Relaxed structures: Ti12Cu3Ni

A uniaxial stress strained Ti12Cu3Ni along [110]. Positive strain is tensile. The atoms and the rest of the lattice relaxed, so that the only stress is the imposed one.

Ti12Cu3Ni (I4/mmm), relaxed in HSE06:
{"group": "I4/mmm", "cell": {"a": 5.765, "c": 15.029}, "sites": [["Cu", "2b", 0, 0, 0.5], ["Cu", "4c", 0, 0.5, 0], ["Ni", "2a", 0, 0, 0], ["Ti", "4d", 0, 0.5, 0.25], ["Ti", "4e", 0, 0, 0.252], ["Ti", "16m", 0.2468, 0.2468, 0.1167]]}

Ti12Cu3Ni (I4/mmm), -1% uniaxial strain along [110], relaxed in r2SCAN:
{"group": "Fmmm", "cell": {"a": 8.102, "b": 8.205, "c": 14.937}, "sites": [["Cu", "4a", 0, 0, 0], ["Cu", "8e", 0.25, 0.25, 0], ["Ni", "4b", 0, 0, 0.5], ["Ti", "8f", 0.25, 0.25, 0.25], ["Ti", "8i", 0, 0, 0.2483], ["Ti", "16m", 0, 0.2478, 0.3848], ["Ti", "16n", 0.2473, 0, 0.385]]}

Ti12Cu3Ni (I4/mmm), -1% uniaxial strain along [110], relaxed in PBEsol:
{"group": "Fmmm", "cell": {"a": 8.033, "b": 8.135, "c": 14.761}, "sites": [["Cu", "4a", 0, 0, 0], ["Cu", "8e", 0.25, 0.25, 0], ["Ni", "4b", 0, 0, 0.5], ["Ti", "8f", 0.25, 0.25, 0.25], ["Ti", "8i", 0, 0, 0.2484], ["Ti", "16m", 0, 0.248, 0.3841], ["Ti", "16n", 0.2475, 0, 0.3843]]}

Ti12Cu3Ni (I4/mmm), -1% uniaxial strain along [110], relaxed in HSE06:
{"group": "Fmmm", "cell": {"a": 8.072, "b": 8.181, "c": 15.085}, "sites": [["Cu", "4a", 0, 0, 0], ["Cu", "8e", 0.25, 0.25, 0], ["Ni", "4b", 0, 0, 0.5], ["Ti", "8f", 0.25, 0.25, 0.25], ["Ti", "8i", 0, 0, 0.2479], ["Ti", "16m", 0, 0.2472, 0.3832], ["Ti", "16n", 0.2466, 0, 0.3834]]}

Ti12Cu3Ni (I4/mmm), +1% uniaxial strain along [110], relaxed in r2SCAN:
{"group": "Fmmm", "cell": {"a": 8.167, "b": 8.266, "c": 14.787}, "sites": [["Cu", "4b", 0, 0, 0.5], ["Cu", "8e", 0.25, 0.25, 0], ["Ni", "4a", 0, 0, 0], ["Ti", "8f", 0.25, 0.25, 0.25], ["Ti", "8i", 0, 0, 0.2515], ["Ti", "16m", 0, 0.2478, 0.1151], ["Ti", "16n", 0.2474, 0, 0.1149]]}

Ti12Cu3Ni (I4/mmm), +1% uniaxial strain along [110], relaxed in PBEsol:
{"group": "Fmmm", "cell": {"a": 8.096, "b": 8.195, "c": 14.612}, "sites": [["Cu", "4b", 0, 0, 0.5], ["Cu", "8e", 0.25, 0.25, 0], ["Ni", "4a", 0, 0, 0], ["Ti", "8f", 0.25, 0.25, 0.25], ["Ti", "8i", 0, 0, 0.2514], ["Ti", "16m", 0, 0.2479, 0.1158], ["Ti", "16n", 0.2475, 0, 0.1157]]}

Ti12Cu3Ni (I4/mmm), +1% uniaxial strain along [110], relaxed in HSE06:
{"group": "Fmmm", "cell": {"a": 8.129, "b": 8.235, "c": 14.975}, "sites": [["Cu", "4b", 0, 0, 0.5], ["Cu", "8e", 0.25, 0.25, 0], ["Ni", "4a", 0, 0, 0], ["Ti", "8f", 0.25, 0.25, 0.25], ["Ti", "8i", 0, 0, 0.252], ["Ti", "16m", 0, 0.2471, 0.1167], ["Ti", "16n", 0.2465, 0, 0.1165]]}

Ti12Cu3Ni (I4/mmm), +2% uniaxial strain along [110], relaxed in r2SCAN:
{"group": "Fmmm", "cell": {"a": 8.154, "b": 8.348, "c": 14.707}, "sites": [["Cu", "4b", 0, 0, 0.5], ["Cu", "8e", 0.25, 0.25, 0], ["Ni", "4a", 0, 0, 0], ["Ti", "8f", 0.25, 0.25, 0.25], ["Ti", "8i", 0, 0, 0.2514], ["Ti", "16m", 0, 0.2479, 0.1151], ["Ti", "16n", 0.2472, 0, 0.1148]]}

Ti12Cu3Ni (I4/mmm), +2% uniaxial strain along [110], relaxed in PBEsol:
{"group": "Fmmm", "cell": {"a": 8.083, "b": 8.276, "c": 14.533}, "sites": [["Cu", "4b", 0, 0, 0.5], ["Cu", "8e", 0.25, 0.25, 0], ["Ni", "4a", 0, 0, 0], ["Ti", "8f", 0.25, 0.25, 0.25], ["Ti", "8i", 0, 0, 0.2514], ["Ti", "16m", 0, 0.248, 0.1159], ["Ti", "16n", 0.2473, 0, 0.1156]]}

Ti12Cu3Ni (I4/mmm), +2% uniaxial strain along [110], relaxed in HSE06:
{"group": "Fmmm", "cell": {"a": 8.108, "b": 8.316, "c": 14.919}, "sites": [["Cu", "4b", 0, 0, 0.5], ["Cu", "8e", 0.25, 0.25, 0], ["Ni", "4a", 0, 0, 0], ["Ti", "8f", 0.25, 0.25, 0.25], ["Ti", "8i", 0, 0, 0.2519], ["Ti", "16m", 0, 0.2472, 0.1167], ["Ti", "16n", 0.2463, 0, 0.1163]]}

Ti12Cu3Ni (I4/mmm), +2% uniaxial strain along [110], other dimensions held, relaxed in r2SCAN:
{"group": "Fmmm", "cell": {"a": 8.184, "b": 8.348, "c": 14.864}, "sites": [["Cu", "4b", 0, 0, 0.5], ["Cu", "8e", 0.25, 0.25, 0], ["Ni", "4a", 0, 0, 0], ["Ti", "8f", 0.25, 0.25, 0.25], ["Ti", "8i", 0, 0, 0.2515], ["Ti", "16m", 0, 0.2478, 0.1151], ["Ti", "16n", 0.2471, 0, 0.1148]]}

Ti12Cu3Ni (I4/mmm), +2% uniaxial strain along [110], other dimensions held, relaxed in PBEsol:
{"group": "Fmmm", "cell": {"a": 8.114, "b": 8.276, "c": 14.687}, "sites": [["Cu", "4b", 0, 0, 0.5], ["Cu", "8e", 0.25, 0.25, 0], ["Ni", "4a", 0, 0, 0], ["Ti", "8f", 0.25, 0.25, 0.25], ["Ti", "8i", 0, 0, 0.2515], ["Ti", "16m", 0, 0.248, 0.1158], ["Ti", "16n", 0.2473, 0, 0.1155]]}

Ti12Cu3Ni (I4/mmm), +2% uniaxial strain along [110], other dimensions held, relaxed in HSE06:
{"group": "Fmmm", "cell": {"a": 8.153, "b": 8.316, "c": 15.03}, "sites": [["Cu", "4b", 0, 0, 0.5], ["Cu", "8e", 0.25, 0.25, 0], ["Ni", "4a", 0, 0, 0], ["Ti", "8f", 0.25, 0.25, 0.25], ["Ti", "8i", 0, 0, 0.2519], ["Ti", "16m", 0, 0.2471, 0.1168], ["Ti", "16n", 0.2463, 0, 0.1165]]}
